Relaxed structures: PtCu

In PtCu, every Pt atom was replaced by Al or Ni. Each began in the structure of PtCu, and the atoms and the lattice relaxed within its symmetry.

AlCu (R-3m), held on the lattice of PtCu, relaxed in PBE (VASP):
{"group": "R-3m", "cell": {"a": 2.734, "c": 12.978}, "sites": [["Al", "3a", 0, 0, 0], ["Cu", "3b", 0, 0, 0.5]]}
